Relaxed structures: Ca2Mg4AsBi3

The amount of In in Ca2Mg4AsBi3 was varied, by putting it in place of one Mg atom (site 3 of 4) in cells of 30 and 10 atoms. In each cell the atoms and the lattice relaxed.

In substituting for Mg (site 3 of 4) in Ca2Mg4AsBi3 (P3m1), 8.33% In, spin-polarized, relaxed in r2SCAN (VASP):
{"group": "P31m", "cell": {"a": 8.11, "c": 15.058}, "sites": [["As", "3c", 0, 0.6475, 0.375], ["Bi", "1a", 0, 0, 0.129], ["Bi", "1a", 0, 0, 0.6146], ["Bi", "2b", "1/3", "2/3", 0.127], ["Bi", "2b", "1/3", "2/3", 0.6128], ["Bi", "3c", 0, 0.6673, 0.8782], ["Ca", "3c", 0, 0.3259, 0.4876], ["Ca", "3c", 0, 0.3358, 0.0034], ["In", "1a", 0, 0, 0.3309], ["Mg", "1a", 0, 0, 0.8115], ["Mg", "2b", "1/3", "2/3", 0.3245], ["Mg", "2b", "1/3", "2/3", 0.8105], ["Mg", "3c", 0, 0.6622, 0.197], ["Mg", "3c", 0, 0.6652, 0.6803]]}

In substituting for Mg (site 3 of 4) in Ca2Mg4AsBi3 (P3m1), 8.33% In, spin-polarized, relaxed in PBEsol (VASP):
{"group": "P31m", "cell": {"a": 8.085, "c": 14.842}, "sites": [["As", "3c", 0, 0.6511, 0.3777], ["Bi", "1a", 0, 0, 0.1257], ["Bi", "1a", 0, 0, 0.6123], ["Bi", "2b", "1/3", "2/3", 0.1252], ["Bi", "2b", "1/3", "2/3", 0.6094], ["Bi", "3c", 0, 0.6673, 0.8808], ["Ca", "3c", 0, 0.3251, 0.487], ["Ca", "3c", 0, 0.3361, 0.0036], ["In", "1a", 0, 0, 0.3304], ["Mg", "1a", 0, 0, 0.8119], ["Mg", "2b", "1/3", "2/3", 0.326], ["Mg", "2b", "1/3", "2/3", 0.8106], ["Mg", "3c", 0, 0.6631, 0.1968], ["Mg", "3c", 0, 0.665, 0.6798]]}

In substituting for Mg (site 3 of 4) in Ca2Mg4AsBi3 (P3m1), 25% In, relaxed in r2SCAN (VASP):
10
Lattice="2.3799 -4.122 0 2.3799 4.122 0 0 0 14.8875" pbc="T T T"
Bi 2.38 -1.374 1.81
Mg 2.38 1.374 2.801
Mg 2.38 -1.374 4.786
Bi 2.38 1.374 5.763
Ca 0 0 7.638
As 2.38 -1.374 9.315
In 2.38 1.374 9.944
Mg 2.38 -1.374 11.981
Bi 2.38 1.374 13.008
Ca 0 0 14.836

In substituting for Mg (site 3 of 4) in Ca2Mg4AsBi3 (P3m1), 25% In, relaxed in PBEsol (VASP):
10
Lattice="2.3716 -4.1077 0 2.3716 4.1077 0 0 0 14.6468" pbc="T T T"
Bi 2.372 -1.369 1.736
Mg 2.372 1.369 2.748
Mg 2.372 -1.369 4.718
Bi 2.372 1.369 5.714
Ca 0 0 7.521
As 2.372 -1.369 9.128
In 2.372 1.369 9.777
Mg 2.372 -1.369 11.794
Bi 2.372 1.369 12.831
Ca 0 0 14.589
